Crystal record: KBe3CoF9 (P-6c2)

The starting structure is that of RbBe3ZnF9 (P-6c2), with Zn replaced by Co, and Rb replaced by K.

VASP relaxed the atoms and the lattice in PBE+U, with PBE PAW potentials (Be, F, K_sv, Co), a 520 eV cutoff, Gaussian smearing of 0.05 eV, U = 3.32 eV on Co d and 4×4×2 k-points along the computed cell's own vectors. r2SCAN was run once at that geometry, with no U, from the same starting spins. The spins are collinear and spin–orbit coupling is left out, so no moment has an orbital part. An atom's moment is the part within a sphere round it, so the atoms' moments needn't add up to the cell's. In a test, such moments on V to Ni lay typically 0.2 to 0.4 μB from measured ordered moments. In a test, a search of spin orders like the one below ended with antiparallel spins for three in four known antiferromagnets, and with parallel ones for seven in eight ferromagnets.

Computing times, on virtual CPUs of a shared server
Method | k-points | Work | Runs | Total CPU time
PBE+U (VASP) | 4×4×2 | 1 cell of 28 atoms, relaxed | 3 | 86 min
r2SCAN (VASP) | 4×4×2 | 1 cell of 28 atoms, fixed geometry | 1 | 82 min
A total includes any relaxation, mostly from another method's geometry, and further runs for band edges, spin states, other properties or references, whose cells and meshes can differ.

The PBE+U formation energy is against the pure elements, each relaxed by the same method but with no U on Co. It includes the fitted corrections of Wang et al. (2021) that the Materials Project uses: −0.462 eV for each F and −1.638 eV for each Co. In a test on known compounds, such values lay typically 0.05 eV per atom from measured enthalpies, and over 0.18 in one case of ten. It doesn't show whether the crystal is stable against other compounds.

The crystal is hexagonal, P-6c2 (No. 188), with a = 6.697 Å, c = 9.729 Å. These and the sites are of the conventional cell, and the computed one has 28 atoms.

Element | Site | Position | Spin moment in PBE+U (μB) | Spin moment in r2SCAN (μB)
Be | 6k | 0.0574, 0.4495, 1/4 | 0.00 | 0.00
F | 12l | 0.4098, 0.0797, 0.1181 | 0.02 | 0.03
F | 6k | 0.2832, 0.4258, 1/4 | 0.00 | 0.00
K | 2a | 0, 0, 0 | 0.00 | 0.00
Co | 2e | 2/3, 1/3, 0 | 2.82 | 2.78

Net spin moment of the 28-atom cell: PBE+U gives 6.00 μB, r2SCAN gives 6.00 μB
Formation energy: PBE+U gives −3.274 eV/atom
Volume: PBE+U gives 13.50 Å³ per atom

In PBE+U the state given has parallel spins, and a gap at the computed k-points. Its spins started with sizes of 4 μB on Co. The crystal was first relaxed from a start with parallel spins, and one other pattern of signs was then tried at that geometry. The first state is the one given. The other had antiparallel spins that cancel, and lay within 1 meV per atom of Co of it, above or below. So small a difference leaves the true order open. The relaxation kept the symmetry of the atoms and their starting spins. Any distortions of under 0.02 Å were then averaged out.